Computed properties of MnFe4Pd2Ni3 (P4mm)

The starting structure is that of NiFe (P4/mmm), with 2/5 of the Ni replaced by Pd and 1/5 of the Fe replaced by Mn in one ordered arrangement.

How was it computed?
Structure relaxed by PBE in the program VASP. Relaxed separately: the machine-learned potential PET-OMat-S.

Computing times, on virtual CPUs of a shared server
Method | k-points | One run
PBE (VASP) | 12×12×2 | 4 min on 12 CPUs
PET-OMat-S | n/a | under 1 s on 1 CPU
One run is the wall time to compute the 10-atom cell from scratch, at fixed geometry with those k-points, plus any analysis of its bands, orbitals and charges, which differs between methods.

The density of states is a broadened average over interpolated bands, and can be 20% or more from the value at the Fermi level itself. The formation energy's elemental references include antiferromagnetic fcc Mn. Bulk MnFe4Pd2Ni3 was computed with parallel spins. At its relaxed geometry under PBE, one antiparallel start ends within 15 meV per magnetic atom, so the true order is left open.

Where are the atoms?
The crystal is tetragonal (P4mm). Its primitive cell in extended XYZ format, in Å:
10
Lattice="2.6468 0 0 0 0 -2.6468 0 17.937 0" pbc="T T T"
Mn 0 14.649 0
Fe 0 0.114 0
Fe 0 3.498 0
Fe 0 6.88 0
Fe 0 10.738 0
Ni 1.323 1.8 -1.323
Ni 1.323 5.187 -1.323
Ni 1.323 16.378 -1.323
Pd 1.323 8.814 -1.323
Pd 1.323 12.658 -1.323

What does the calculation predict?
Property | PBE | PET-OMat-S
Formation energy (eV/atom) | −0.027 | −0.039
Spin moment per atom (μB) | 1.74 | n/a
Volume per atom (Å³) | 12.57 | 12.35
Bulk modulus (GPa) | n/a | 175
Density of states at E_F (states/eV per atom) | 0.78 | n/a

It has no band gap in PBE, and the states at the Fermi level are mainly Fe d and Ni d.

What is known of its stability?
At 0 K, PET-OMat-S finds no imaginary vibration at the zone centre.